Relaxed structures: CuSi2P3

In CuSi2P3, every Cu atom was replaced by Ag or Au. Each began in the structure of CuSi2P3, and the atoms and the lattice relaxed within its symmetry.

CuSi2P3 (Imm2), relaxed in PBEsol (VASP):
{"group": "Imm2", "cell": {"a": 3.683, "b": 11.007, "c": 5.239}, "sites": [["Cu", "2a", 0, 0, 0.0004], ["P", "2b", 0, 0.5, 0.7441], ["P", "4d", 0, 0.1655, 0.7486], ["Si", "4d", 0, 0.3361, 0.9898]]}

CuSi2P3 (Imm2), relaxed in PBEsol+D3(BJ) (Quantum ESPRESSO):
{"group": "Imm2", "cell": {"a": 3.647, "b": 10.904, "c": 5.186}, "sites": [["Cu", "2a", 0, 0, 0.0002], ["P", "2b", 0, 0.5, 0.257], ["P", "4d", 0, 0.1653, 0.2509], ["Si", "4d", 0, 0.3362, 0.0099]]}

CuSi2P3 (Imm2), relaxed in vdW-DF-cx (SIESTA):
{"group": "Imm2", "cell": {"a": 3.714, "b": 11.11, "c": 5.299}, "sites": [["Cu", "2a", 0, 0, 0.0002], ["P", "2b", 0, 0.5, 0.7439], ["P", "4d", 0, 0.1657, 0.7488], ["Si", "4d", 0, 0.3364, 0.9897]]}

AgSi2P3 (Imm2), relaxed in PBEsol (VASP):
{"group": "Imm2", "cell": {"a": 3.701, "b": 11.268, "c": 5.496}, "sites": [["Ag", "2a", 0, 0, 0.9881], ["P", "2b", 0, 0.5, 0.779], ["P", "4d", 0, 0.1768, 0.7354], ["Si", "4d", 0, 0.3344, 0.9917]]}

AgSi2P3 (Imm2), relaxed in vdW-DF-cx (SIESTA):
{"group": "Imm2", "cell": {"a": 3.725, "b": 11.387, "c": 5.572}, "sites": [["Ag", "2a", 0, 0, 0.9873], ["P", "2b", 0, 0.5, 0.7797], ["P", "4d", 0, 0.1772, 0.7356], ["Si", "4d", 0, 0.3346, 0.9915]]}

AuSi2P3 (Imm2), relaxed in PBEsol (VASP):
{"group": "Imm2", "cell": {"a": 3.75, "b": 11.205, "c": 5.402}, "sites": [["Au", "2a", 0, 0, 0.008], ["P", "2b", 0, 0.5, 0.2294], ["P", "4d", 0, 0.174, 0.2635], ["Si", "4d", 0, 0.3339, 0.0072]]}

AuSi2P3 (Imm2), relaxed in PBEsol+D3(BJ) (Quantum ESPRESSO):
{"group": "Imm2", "cell": {"a": 3.712, "b": 11.111, "c": 5.356}, "sites": [["Au", "2a", 0, 0, 0.991], ["P", "2b", 0, 0.5, 0.7712], ["P", "4d", 0, 0.1744, 0.7361], ["Si", "4d", 0, 0.3338, 0.9934]]}

AuSi2P3 (Imm2), relaxed in vdW-DF-cx (SIESTA):
{"group": "Imm2", "cell": {"a": 3.773, "b": 11.318, "c": 5.473}, "sites": [["Au", "2a", 0, 0, 0.0095], ["P", "2b", 0, 0.5, 0.2281], ["P", "4d", 0, 0.1747, 0.2637], ["Si", "4d", 0, 0.334, 0.0069]]}
